Crystal record: La2Rh4NiPdB2 (I4/mmm)

This crystal was built from LaRh2NiB (P4/mmm) by replacing 50% of the Ni by Pd in an ordered pattern.

r2SCAN: meta-GGA DFT (our DFT code), gave the structure
HSE06: hybrid DFT (our DFT code), relaxed for itself
PBEsol: plane-wave DFT (our DFT code), relaxed for itself
MACE-MPA-0: machine-learned potential, relaxed for itself

Computing times, on virtual CPUs of a shared AMD EPYC server
Method | k-points | One run
r2SCAN (our DFT code) | 8×8×8 | 77 s on 1 CPU
PBEsol (our DFT code) | 8×8×8 | 59 s on 1 CPU
LAK (VASP) | 8×8×8 | not given
HSE06 (our DFT code) | 8×8×8 | 58 s on 12 CPUs
HSE12 (our DFT code) | 8×8×8 | 62 s on 12 CPUs
MACE-MPA-0 | n/a | under 1 s on 1 CPU
One run is the wall time to compute the 10-atom cell from scratch, at fixed geometry with those k-points, plus any analysis of its bands, orbitals and charges, which differs between methods.

The properties listed below are for a state with no moment on Ni. HSE06 tends to make a metal's bands too wide and its moments too large, so a GGA is often nearer to measurement. The density of states is a broadened average over interpolated bands, and can be 20% or more from the value at the Fermi level itself.

The crystal is tetragonal (I4/mmm). Its primitive cell in extended XYZ format, in Å:
10
Lattice="4.2666 0 4.2002 0 4.2666 4.2002 0 -4.2666 4.2002" pbc="T T T"
B 2.133 -2.133 6.397
B 2.133 2.133 6.204
Pd 2.133 -2.133 4.2
Ni 2.133 2.133 4.2
Rh 0 2.133 2.1
Rh 0 -2.133 2.1
Rh 2.133 0 2.1
Rh 2.133 0 6.3
La 0 0 0
La 0 0 4.2

Property | r2SCAN | HSE06 | PBEsol | MACE-MPA-0
Formation energy (eV/atom) | −0.686 | −0.840 | −0.652 | −0.670
Volume per atom (Å³) | 15.29 | 15.13 | 14.92 | 15.58
Bulk modulus (GPa) | n/a | 170 | 176 | 145
Density of states within 0.4 eV of E_F (states/eV per atom) | 0.23 | 0.16 | 0.23 | n/a
Shear modulus (GPa) | n/a | 61 | 60 | 43
Debye temperature from elasticity (K) | n/a | 341 | 337 | 289

It has no band gap in r2SCAN. It has none in HSE06 or HSE12 either. LDA in the program GPAW has no result, as it didn't converge within the allowed steps.

At 0 K, r2SCAN finds no imaginary vibration at the zone centre.